Crystal record: GdAgTi2O6 (Pmc21)

The starting structure is that of LiNdTi2O6 (Pmc21), with Nd replaced by Gd, and Li replaced by Ag.

VASP relaxed the atoms and the lattice in PBE+U, with PBE PAW potentials (O, Ti_pv, Ag, Gd), a 520 eV cutoff, Gaussian smearing of 0.05 eV, U = 6 eV on Gd f and 3×4×4 k-points along the computed cell's own vectors. The spins are collinear and spin–orbit coupling is left out, so no moment has an orbital part. An atom's moment is the part within a sphere round it, so the atoms' moments needn't add up to the cell's. In a test, a search of spin orders like the one below ended with antiparallel spins for three in four known antiferromagnets, and with parallel ones for seven in eight ferromagnets.

Computing times, on virtual CPUs of a shared Intel Xeon server
Method | k-points | Work | Runs | Total CPU time
PBE+U (VASP) | 3×4×4 | 1 cell of 20 atoms, relaxed | 3 | 1.8 h
A total includes any relaxation, mostly from another method's geometry, and further runs for band edges, spin states, other properties or references, whose cells and meshes can differ.

The PBE+U formation energy is against the pure elements, each relaxed by the same method. It includes the fitted corrections of Wang et al. (2021) that the Materials Project uses: −0.687 eV for each O. In a test on known compounds, such values lay typically 0.05 eV per atom from measured enthalpies, and over 0.18 in one case of ten. It doesn't show whether the crystal is stable against other compounds.

The crystal is orthorhombic, Pmc21 (No. 26), with a = 7.797 Å, b = 5.418 Å, c = 5.562 Å. These and the sites are of the conventional cell, and the computed one has 20 atoms.

Element | Site | Position | Spin moment in PBE+U (μB)
O | 4c | 0.2689, 0.0541, 0.5467 | 0.00
O | 4c | 0.1911, 0.5416, 0.4632 | −0.01
O | 2a | 0, 0.1649, 0.2675 | −0.01
O | 2b | 1/2, 0.3125, 0.2202 | 0.00
Ti | 4c | 0.2592, 0.2406, 0.2136 | 0.00
Ag | 2b | 1/2, 0.7442, 0.2434 | 0.00
Gd | 2a | 0, 0.7400, 0.1817 | 6.84

Net spin moment of the 20-atom cell: PBE+U gives 14.00 μB
Formation energy: PBE+U gives −3.133 eV/atom
Volume: PBE+U gives 11.75 Å³ per atom

In PBE+U the state given has parallel spins, and a gap at the computed k-points. Its spins started with sizes of 0.6 μB on Ti and 7 μB on Gd. The crystal was first relaxed from a start with parallel spins, and one other pattern of signs was then tried at that geometry. The first state is the one given. The other had antiparallel spins that cancel, and lay within 1 meV per atom of Gd of it, above or below. So small a difference leaves the true order open. The relaxation kept the symmetry of the atoms and their starting spins. Any distortions of under 0.02 Å were then averaged out.